Relaxed structures: PbCaTi2O6

In PbCaTi2O6 at 8 GPa, every Ti atom was replaced by Sn or Ta. Each began in the structure of PbCaTi2O6, and the atoms and the lattice relaxed at 8 GPa within its symmetry.

PbCaSn2O6 (P4/mmm), at 8 GPa, relaxed in PBEsol:
{"group": "P4/mmm", "cell": {"a": 3.986, "c": 7.974}, "sites": [["Ca", "1d", 0.5, 0.5, 0.5], ["O", "1a", 0, 0, 0], ["O", "1b", 0, 0, 0.5], ["O", "4i", 0, 0.5, 0.2595], ["Pb", "1c", 0.5, 0.5, 0], ["Sn", "2g", 0, 0, 0.2521]]}

PbCaTa2O6 (P4/mmm), at 8 GPa, relaxed in PBEsol:
{"group": "P4/mmm", "cell": {"a": 3.958, "c": 7.94}, "sites": [["Ca", "1d", 0.5, 0.5, 0.5], ["O", "1a", 0, 0, 0], ["O", "1b", 0, 0, 0.5], ["O", "4i", 0, 0.5, 0.2653], ["Pb", "1c", 0.5, 0.5, 0], ["Ta", "2g", 0, 0, 0.2544]]}
